Crystal record: Co2PtPd8 (C2/m)

This crystal was built from Co2PtNi8 (C2/m) by replacing Ni by Pd.

How was it computed?
Structure relaxed by r2SCAN in the program VASP. Relaxed separately: PBEsol (VASP) and the machine-learned potential MACE-MPA-0.

Computing times, on virtual CPUs of a shared Intel Xeon server
Method | k-points | One run
r2SCAN (VASP) | 9×6×9 | not given
r2SCAN (GPAW) | 9×6×9 | 91 min on 8 CPUs
PBEsol (VASP) | 9×6×9 | not given
MACE-MPA-0 | n/a | under 1 s on 1 CPU
One run is the wall time to compute the 11-atom cell from scratch, at fixed geometry with those k-points, plus any analysis of its bands, orbitals and charges, which differs between methods.

r2SCAN tends to overstate a metal's moments. The density of states is a broadened average over interpolated bands, and can be 20% or more from the value at the Fermi level itself. Bulk Co2PtPd8 was computed with parallel spins. At its relaxed geometry under PBEsol, one antiparallel start ends about 270 meV per magnetic atom higher, and no other order was tried.

Where are the atoms?
The crystal is monoclinic (C2/m). Its primitive cell in POSCAR format:
Co2PtPd8
1.0
0 3.8763 0
-1.595 0 5.8907
6.9816 -1.9381 -0.0052
Co Pd Pt
2 8 1
Direct
0.2731 0.3649 0.5462
0.7269 0.6351 0.4538
0.098 0.4594 0.196
0.902 0.5406 0.804
0.1824 0.915 0.3648
0.8176 0.085 0.6352
0.3567 0.8016 0.7135
0.6433 0.1984 0.2865
0.4518 0.2727 0.9036
0.5482 0.7273 0.0964
0 0 0

What is known of its stability?
At 0 K, MACE-MPA-0 finds no imaginary vibration in a supercell of 44 atoms.

What does the calculation predict?
Property | Method and value
Spin moment per atom (μB) | r2SCAN gives 0.64, PBEsol gives 0.61
Volume per atom (Å³) | r2SCAN gives 14.49, PBEsol gives 13.96, MACE-MPA-0 gives 14.73
Bulk modulus (GPa) | MACE-MPA-0 gives 173
Density of states within 0.4 eV of E_F (states/eV per atom) | r2SCAN gives 0.98, PBEsol gives 1.27

It has no band gap in r2SCAN, and the states at the Fermi level are mainly Pd d.